Monoclinic CaAs3 from first principles

The starting structure is Materials Project mp-1900.

Method
VASP relaxed the cell in r2SCAN, with PBE PAW potentials (Ca_sv, As), a 450 eV cutoff, Gaussian smearing of 0.1 eV. That geometry also served for LDA (GPAW). A copy was also relaxed with PBEsol (VASP) and the machine-learned potential PET-OMAD-S.

Computing times, on virtual CPUs of a shared server
Method | k-points | One run
r2SCAN (VASP) | 6×7×6 | not given
r2SCAN (GPAW) | 6×7×6 | 3.6 min on 8 CPUs
PBEsol (VASP) | 6×7×6 | not given
LDA (GPAW) | 6×7×6 | 4.9 min on 2 CPUs
TPSS (VASP) | 6×7×6 | not given
PET-OMAD-S | n/a | under 1 s on 1 CPU
One run is the wall time to compute the 8-atom cell from scratch, at fixed geometry with those k-points, plus any analysis of its bands, orbitals and charges, which differs between methods.

The density of states is a broadened average over interpolated bands, and can be 20% or more from the value at the Fermi level itself.

Properties
Method | Formation energy (eV/atom) | Volume per atom (Å³) | Bulk modulus (GPa) | Density of states within 0.4 eV of E_F (states/eV per atom)
r2SCAN | −0.680 | 23.44 | n/a | 0.08
PBEsol | −0.574 | 22.20 | n/a | 0.16
PET-OMAD-S | −0.582 | 22.24 | 46 | n/a
LDA | n/a | n/a | n/a | 0.14

It has no band gap in r2SCAN, and the states at the Fermi level are mainly As p.

Stability
At 0 K, PET-OMAD-S finds no imaginary vibration in a supercell of 64 atoms.

Structure
data_CaAs3
_symmetry_space_group_name_H-M 'C2/m'
_symmetry_Int_Tables_number 12
_cell_length_a 9.111
_cell_length_b 7.625
_cell_length_c 5.839
_cell_angle_alpha 90
_cell_angle_beta 112.4
_cell_angle_gamma 90
loop_
_atom_site_label
_atom_site_fract_x
_atom_site_fract_y
_atom_site_fract_z
Ca1 0.6627 0 0.337
As1 0.0118 0 0.2182
As2 0.3603 0.2334 0.2035